Relaxed structures: InAl3As4

In InAl3As4, one In atom in 4 was replaced by Si or Sn. All runs used one cell of 32 atoms, in which the atoms and the lattice relaxed.

InAl3As4 (P3m1), relaxed in MS0 (VASP):
{"group": "P3m1", "cell": {"a": 4.089, "c": 13.478}, "sites": [["Al", "1a", 0, 0, 0.2495], ["Al", "1c", "2/3", "1/3", 0.0066], ["Al", "1c", "2/3", "1/3", 0.4932], ["As", "1a", 0, 0, 0.0656], ["As", "1a", 0, 0, 0.5517], ["As", "1c", "2/3", "1/3", 0.3092], ["As", "1c", "2/3", "1/3", 0.8241], ["In", "1a", 0, 0, 0.748]]}

Si substituting for In in InAl3As4 (P3m1), 1 in 4, relaxed in r2SCAN (VASP):
{"group": "P3m1", "cell": {"a": 8.115, "c": 13.373}, "sites": [["Al", "1a", 0, 0, 0.75], ["Al", "1b", "1/3", "2/3", 0.5092], ["Al", "1b", "1/3", "2/3", 0.991], ["Al", "3d", 0.3305, 0.1653, 0.5046], ["Al", "3d", 0.3315, 0.1657, 0.995], ["Al", "3d", 0.5006, 0.0012, 0.7505], ["As", "1a", 0, 0, 0.4342], ["As", "1a", 0, 0, 0.934], ["As", "1b", "1/3", "2/3", 0.1733], ["As", "1b", "1/3", "2/3", 0.6929], ["As", "3d", 0.0006, 0.5003, 0.4499], ["As", "3d", 0.3162, 0.1581, 0.1803], ["As", "3d", 0.332, 0.166, 0.6894], ["As", "3d", 0.5008, 0.0016, 0.9354], ["In", "3d", 0.0025, 0.5012, 0.254], ["Si", "1a", 0, 0, 0.2459]]}

Si substituting for In in InAl3As4 (P3m1), 1 in 4, relaxed in PBEsol (VASP):
{"group": "P3m1", "cell": {"a": 8.127, "c": 13.327}, "sites": [["Al", "1a", 0, 0, 0.7498], ["Al", "1b", "1/3", "2/3", 0.5095], ["Al", "1b", "1/3", "2/3", 0.9897], ["Al", "3d", 0.3303, 0.1651, 0.5035], ["Al", "3d", 0.3309, 0.1655, 0.9952], ["Al", "3d", 0.501, 0.0019, 0.75], ["As", "1a", 0, 0, 0.4322], ["As", "1a", 0, 0, 0.9344], ["As", "1b", "1/3", "2/3", 0.1731], ["As", "1b", "1/3", "2/3", 0.6938], ["As", "3d", 0.0009, 0.5005, 0.4501], ["As", "3d", 0.3161, 0.1581, 0.1817], ["As", "3d", 0.3316, 0.1658, 0.6891], ["As", "3d", 0.5012, 0.0024, 0.9359], ["In", "3d", 0.0036, 0.5018, 0.2543], ["Si", "1a", 0, 0, 0.246]]}

Si substituting for In in InAl3As4 (P3m1), 1 in 4, relaxed in MS0 (VASP):
{"group": "P3m1", "cell": {"a": 8.146, "c": 13.373}, "sites": [["Al", "1a", 0, 0, 0.7498], ["Al", "1b", "1/3", "2/3", 0.5092], ["Al", "1b", "1/3", "2/3", 0.9902], ["Al", "3d", 0.3307, 0.1653, 0.9964], ["Al", "3d", 0.3314, 0.1657, 0.5033], ["Al", "3d", 0.5009, 0.0017, 0.7503], ["As", "1a", 0, 0, 0.4329], ["As", "1a", 0, 0, 0.9343], ["As", "1b", "1/3", "2/3", 0.1729], ["As", "1b", "1/3", "2/3", 0.6934], ["As", "3d", 0.0014, 0.5007, 0.4492], ["As", "3d", 0.3149, 0.1574, 0.1824], ["As", "3d", 0.3316, 0.1658, 0.6888], ["As", "3d", 0.5013, 0.0025, 0.936], ["In", "3d", 0.0037, 0.5019, 0.2531], ["Si", "1a", 0, 0, 0.2469]]}

Sn substituting for In in InAl3As4 (P3m1), 1 in 4, relaxed in r2SCAN (VASP):
{"group": "P3m1", "cell": {"a": 8.149, "c": 13.535}, "sites": [["Al", "1a", 0, 0, 0.7501], ["Al", "1b", "1/3", "2/3", 0.5076], ["Al", "1b", "1/3", "2/3", 0.9926], ["Al", "3d", 0.001, 0.5005, 0.7507], ["Al", "3d", 0.3339, 0.1669, 0.5099], ["Al", "3d", 0.3352, 0.1676, 0.9903], ["As", "1a", 0, 0, 0.4553], ["As", "1a", 0, 0, 0.9335], ["As", "1b", "1/3", "2/3", 0.1747], ["As", "1b", "1/3", "2/3", 0.69], ["As", "3d", 0.0019, 0.5009, 0.9329], ["As", "3d", 0.3343, 0.1671, 0.6922], ["As", "3d", 0.3397, 0.1698, 0.1719], ["As", "3d", 0.5003, 0.0006, 0.4494], ["In", "3d", 0.0017, 0.5009, 0.254], ["Sn", "1a", 0, 0, 0.2504]]}

Sn substituting for In in InAl3As4 (P3m1), 1 in 4, relaxed in PBEsol (VASP):
{"group": "P3m1", "cell": {"a": 8.158, "c": 13.493}, "sites": [["Al", "1a", 0, 0, 0.7506], ["Al", "1b", "1/3", "2/3", 0.5084], ["Al", "1b", "1/3", "2/3", 0.9914], ["Al", "3d", 0.0005, 0.5003, 0.7502], ["Al", "3d", 0.3338, 0.1669, 0.5087], ["Al", "3d", 0.3348, 0.1674, 0.9904], ["As", "1a", 0, 0, 0.4508], ["As", "1a", 0, 0, 0.9344], ["As", "1b", "1/3", "2/3", 0.1741], ["As", "1b", "1/3", "2/3", 0.6911], ["As", "3d", 0.0011, 0.5005, 0.9332], ["As", "3d", 0.3332, 0.1666, 0.6918], ["As", "3d", 0.3415, 0.1708, 0.1735], ["As", "3d", 0.5, 0, 0.4499], ["In", "3d", 0.0039, 0.502, 0.2551], ["Sn", "1a", 0, 0, 0.2485]]}

Sn substituting for In in InAl3As4 (P3m1), 1 in 4, relaxed in MS0 (VASP):
{"group": "P3m1", "cell": {"a": 8.174, "c": 13.563}, "sites": [["Al", "1a", 0, 0, 0.7502], ["Al", "1b", "1/3", "2/3", 0.5075], ["Al", "1b", "1/3", "2/3", 0.9919], ["Al", "3d", 0.0007, 0.5004, 0.7508], ["Al", "3d", 0.3339, 0.167, 0.5091], ["Al", "3d", 0.335, 0.1675, 0.9913], ["As", "1a", 0, 0, 0.4544], ["As", "1a", 0, 0, 0.934], ["As", "1b", "1/3", "2/3", 0.1741], ["As", "1b", "1/3", "2/3", 0.6903], ["As", "3d", 0.0013, 0.5006, 0.9333], ["As", "3d", 0.3342, 0.1671, 0.6919], ["As", "3d", 0.3403, 0.1702, 0.1732], ["As", "3d", 0.5001, 0.0002, 0.4489], ["In", "3d", 0.0035, 0.5017, 0.2534], ["Sn", "1a", 0, 0, 0.2501]]}
